Relaxed structures: C3I3N3

Hydrostatic pressure was applied to C3I3N3. The atoms and the lattice relaxed at each pressure.

C3I3N3 (R-3c), relaxed in HSE06+D3 (VASP):
{"group": "R-3c", "cell": {"a": 7.994, "c": 23.004}, "sites": [["C", "18e", 0, 0.1615, 0.25], ["I", "18e", 0, 0.4213, 0.25], ["N", "18e", 0, 0.1705, 0.75]]}

C3I3N3 (R-3c), relaxed in r2SCAN+D3(BJ) (our DFT code):
{"group": "R-3c", "cell": {"a": 7.912, "c": 21.982}, "sites": [["C", "18e", 0, 0.1633, 0.25], ["I", "18e", 0, 0.4278, 0.25], ["N", "18e", 0, 0.1727, 0.75]]}

C3I3N3 (R-3c), relaxed in r2SCAN+rVV10 (our DFT code):
{"group": "R-3c", "cell": {"a": 7.866, "c": 21.663}, "sites": [["C", "18e", 0, 0.1642, 0.25], ["I", "18e", 0, 0.4303, 0.25], ["N", "18e", 0, 0.1738, 0.75]]}

C3I3N3 (R-3c), relaxed in LDA (SIESTA):
{"group": "R-3c", "cell": {"a": 7.561, "c": 20.445}, "sites": [["C", "18e", 0, 0.1743, 0.75], ["I", "18e", 0, 0.4514, 0.75], ["N", "18e", 0, 0.1818, 0.25]]}

C3I3N3 (R-3c), at 1.5 GPa, relaxed in HSE06+D3 (VASP):
{"group": "R-3c", "cell": {"a": 7.747, "c": 21.383}, "sites": [["C", "18e", 0, 0.1669, 0.25], ["I", "18e", 0, 0.4343, 0.25], ["N", "18e", 0, 0.1755, 0.75]]}

C3I3N3 (R-3c), at 1.5 GPa, relaxed in rVV10 (our DFT code):
{"group": "R-3c", "cell": {"a": 7.727, "c": 20.737}, "sites": [["C", "18e", 0, 0.1692, 0.75], ["I", "18e", 0, 0.4431, 0.75], ["N", "18e", 0, 0.1776, 0.25]]}

C3I3N3 (R-3c), at 1.5 GPa, relaxed in r2SCAN+D3(BJ) (our DFT code):
{"group": "R-3c", "cell": {"a": 7.745, "c": 20.857}, "sites": [["C", "18e", 0, 0.1671, 0.25], ["I", "18e", 0, 0.4365, 0.25], ["N", "18e", 0, 0.176, 0.75]]}

C3I3N3 (R-3c), at 1.5 GPa, relaxed in r2SCAN+rVV10 (our DFT code):
{"group": "R-3c", "cell": {"a": 7.72, "c": 20.673}, "sites": [["C", "18e", 0, 0.1675, 0.75], ["I", "18e", 0, 0.438, 0.75], ["N", "18e", 0, 0.1766, 0.25]]}

C3I3N3 (R-3c), at 1.5 GPa, relaxed in LDA (SIESTA):
{"group": "R-3c", "cell": {"a": 7.501, "c": 19.819}, "sites": [["C", "18e", 0, 0.1757, 0.75], ["I", "18e", 0, 0.4545, 0.75], ["N", "18e", 0, 0.1828, 0.25]]}

C3I3N3 (R-3c), at 3 GPa, relaxed in HSE06+D3 (VASP):
{"group": "R-3c", "cell": {"a": 7.625, "c": 20.574}, "sites": [["C", "18e", 0, 0.1697, 0.25], ["I", "18e", 0, 0.4408, 0.25], ["N", "18e", 0, 0.1779, 0.75]]}

C3I3N3 (R-3c), at 3 GPa, relaxed in rVV10 (our DFT code):
{"group": "R-3c", "cell": {"a": 7.647, "c": 20.167}, "sites": [["C", "18e", 0, 0.171, 0.75], ["I", "18e", 0, 0.4472, 0.75], ["N", "18e", 0, 0.1791, 0.25]]}

C3I3N3 (R-3c), at 3 GPa, relaxed in r2SCAN+D3(BJ) (our DFT code):
{"group": "R-3c", "cell": {"a": 7.639, "c": 20.227}, "sites": [["C", "18e", 0, 0.1695, 0.25], ["I", "18e", 0, 0.4421, 0.25], ["N", "18e", 0, 0.1781, 0.75]]}

C3I3N3 (R-3c), at 3 GPa, relaxed in r2SCAN+rVV10 (our DFT code):
{"group": "R-3c", "cell": {"a": 7.626, "c": 20.086}, "sites": [["C", "18e", 0, 0.1697, 0.25], ["I", "18e", 0, 0.4429, 0.25], ["N", "18e", 0, 0.1784, 0.75]]}

C3I3N3 (R-3c), at 3 GPa, relaxed in LDA (SIESTA):
{"group": "R-3c", "cell": {"a": 7.456, "c": 19.377}, "sites": [["C", "18e", 0, 0.1767, 0.75], ["I", "18e", 0, 0.4567, 0.75], ["N", "18e", 0, 0.1836, 0.25]]}

C3I3N3 (R-3c), at 4.5 GPa, relaxed in HSE06+D3 (VASP):
{"group": "R-3c", "cell": {"a": 7.54, "c": 20.02}, "sites": [["C", "18e", 0, 0.1717, 0.75], ["I", "18e", 0, 0.4454, 0.75], ["N", "18e", 0, 0.1795, 0.25]]}

C3I3N3 (R-3c), at 4.5 GPa, relaxed in rVV10 (our DFT code):
{"group": "R-3c", "cell": {"a": 7.585, "c": 19.743}, "sites": [["C", "18e", 0, 0.1724, 0.25], ["I", "18e", 0, 0.4503, 0.25], ["N", "18e", 0, 0.1802, 0.75]]}

C3I3N3 (R-3c), at 4.5 GPa, relaxed in r2SCAN+D3(BJ) (our DFT code):
{"group": "R-3c", "cell": {"a": 7.566, "c": 19.769}, "sites": [["C", "18e", 0, 0.1712, 0.25], ["I", "18e", 0, 0.4459, 0.25], ["N", "18e", 0, 0.1794, 0.75]]}

C3I3N3 (R-3c), at 4.5 GPa, relaxed in r2SCAN+rVV10 (our DFT code):
{"group": "R-3c", "cell": {"a": 7.556, "c": 19.657}, "sites": [["C", "18e", 0, 0.1713, 0.75], ["I", "18e", 0, 0.4466, 0.75], ["N", "18e", 0, 0.1797, 0.25]]}

C3I3N3 (R-3c), at 4.5 GPa, relaxed in LDA (SIESTA):
{"group": "R-3c", "cell": {"a": 7.416, "c": 19.028}, "sites": [["C", "18e", 0, 0.1776, 0.75], ["I", "18e", 0, 0.4586, 0.75], ["N", "18e", 0, 0.1843, 0.25]]}
